Relaxed structures: Cs3Au2Br

In Cs3Au2Br, every Br atom was replaced by Cl or I. Each began in the structure of Cs3Au2Br, and the atoms and the lattice relaxed within its symmetry.

Cs3Au2Br (Immm), relaxed in PBEsol (VASP):
{"group": "Immm", "cell": {"a": 5.049, "b": 7.149, "c": 15.219}, "sites": [["Au", "4j", 0, 0.5, 0.3339], ["Br", "2d", 0, 0.5, 0], ["Cs", "2a", 0, 0, 0], ["Cs", "4i", 0, 0, 0.3334]]}

Cs3Au2Br (Immm), relaxed in LDA (GPAW):
{"group": "Immm", "cell": {"a": 4.903, "b": 6.949, "c": 14.796}, "sites": [["Au", "4j", 0, 0.5, 0.3347], ["Br", "2d", 0, 0.5, 0], ["Cs", "2a", 0, 0, 0], ["Cs", "4i", 0, 0, 0.332]]}

Cs3Au2Br (Immm), relaxed in vdW-DF3-opt1 (Quantum ESPRESSO):
{"group": "Immm", "cell": {"a": 5.011, "b": 7.1, "c": 15.114}, "sites": [["Au", "4j", 0, 0.5, 0.334], ["Br", "2d", 0, 0.5, 0], ["Cs", "2a", 0, 0, 0], ["Cs", "4i", 0, 0, 0.3331]]}

Cs3Au2Cl (Immm), relaxed in PBEsol (VASP):
{"group": "Immm", "cell": {"a": 4.951, "b": 7.038, "c": 15.059}, "sites": [["Au", "4j", 0, 0.5, 0.3317], ["Cl", "2d", 0, 0.5, 0], ["Cs", "2a", 0, 0, 0], ["Cs", "4i", 0, 0, 0.3411]]}

Cs3Au2Cl (Immm), relaxed in r2SCAN (VASP):
{"group": "Immm", "cell": {"a": 5.053, "b": 7.177, "c": 15.327}, "sites": [["Au", "4j", 0, 0.5, 0.331], ["Cl", "2d", 0, 0.5, 0], ["Cs", "2a", 0, 0, 0], ["Cs", "4i", 0, 0, 0.3418]]}

Cs3Au2Cl (Immm), relaxed in LDA (GPAW):
{"group": "Immm", "cell": {"a": 4.804, "b": 6.835, "c": 14.657}, "sites": [["Au", "4j", 0, 0.5, 0.3317], ["Cl", "2d", 0, 0.5, 0], ["Cs", "2a", 0, 0, 0], ["Cs", "4i", 0, 0, 0.3401]]}

Cs3Au2Cl (Immm), relaxed in vdW-DF3-opt1 (Quantum ESPRESSO):
{"group": "Immm", "cell": {"a": 4.91, "b": 6.981, "c": 14.953}, "sites": [["Au", "4j", 0, 0.5, 0.3312], ["Cl", "2d", 0, 0.5, 0], ["Cs", "2a", 0, 0, 0], ["Cs", "4i", 0, 0, 0.3413]]}

Cs3Au2I (Immm), relaxed in PBEsol (VASP):
{"group": "Immm", "cell": {"a": 5.155, "b": 7.363, "c": 15.52}, "sites": [["Au", "4j", 0, 0.5, 0.3365], ["Cs", "2a", 0, 0, 0], ["Cs", "4i", 0, 0, 0.3224], ["I", "2d", 0, 0.5, 0]]}

Cs3Au2I (Immm), relaxed in r2SCAN (VASP):
{"group": "Immm", "cell": {"a": 5.265, "b": 7.507, "c": 15.831}, "sites": [["Au", "4j", 0, 0.5, 0.3363], ["Cs", "2a", 0, 0, 0], ["Cs", "4i", 0, 0, 0.3228], ["I", "2d", 0, 0.5, 0]]}

Cs3Au2I (Immm), relaxed in LDA (GPAW):
{"group": "Immm", "cell": {"a": 5.01, "b": 7.158, "c": 15.056}, "sites": [["Au", "4j", 0, 0.5, 0.3382], ["Cs", "2a", 0, 0, 0], ["Cs", "4i", 0, 0, 0.3205], ["I", "2d", 0, 0.5, 0]]}

Cs3Au2I (Immm), relaxed in vdW-DF3-opt1 (Quantum ESPRESSO):
{"group": "Immm", "cell": {"a": 5.119, "b": 7.303, "c": 15.39}, "sites": [["Au", "4j", 0, 0.5, 0.3375], ["Cs", "2a", 0, 0, 0], ["Cs", "4i", 0, 0, 0.3215], ["I", "2d", 0, 0.5, 0]]}

Cs3Au2I (Immm), held on the lattice of Cs3Au2Br, relaxed in HSE06 (VASP):
{"group": "Immm", "cell": {"a": 5.243, "b": 7.419, "c": 15.786}, "sites": [["Au", "4j", 0, 0.5, 0.3357], ["Cs", "2a", 0, 0, 0], ["Cs", "4i", 0, 0, 0.3251], ["I", "2d", 0, 0.5, 0]]}

Cs3Au2I (Immm), held on the lattice of Cs3Au2Br, relaxed in PBEsol (VASP):
{"group": "Immm", "cell": {"a": 5.049, "b": 7.149, "c": 15.219}, "sites": [["Au", "4j", 0, 0.5, 0.338], ["Cs", "2a", 0, 0, 0], ["Cs", "4i", 0, 0, 0.3211], ["I", "2d", 0, 0.5, 0]]}

Cs3Au2I (Immm), held on the lattice of Cs3Au2Br, relaxed in r2SCAN (VASP):
{"group": "Immm", "cell": {"a": 5.15, "b": 7.291, "c": 15.515}, "sites": [["Au", "4j", 0, 0.5, 0.3376], ["Cs", "2a", 0, 0, 0], ["Cs", "4i", 0, 0, 0.3215], ["I", "2d", 0, 0.5, 0]]}

Cs3Au2I (Immm), held on the lattice of Cs3Au2Br, relaxed in LDA (GPAW):
{"group": "Immm", "cell": {"a": 4.9, "b": 6.948, "c": 14.802}, "sites": [["Au", "4j", 0, 0.5, 0.3397], ["Cs", "2a", 0, 0, 0], ["Cs", "4i", 0, 0, 0.3192], ["I", "2d", 0, 0.5, 0]]}

Cs3Au2I (Immm), held on the lattice of Cs3Au2Br, relaxed in vdW-DF3-opt1 (Quantum ESPRESSO):
{"group": "Immm", "cell": {"a": 5.009, "b": 7.099, "c": 15.12}, "sites": [["Au", "4j", 0, 0.5, 0.3389], ["Cs", "2a", 0, 0, 0], ["Cs", "4i", 0, 0, 0.3203], ["I", "2d", 0, 0.5, 0]]}
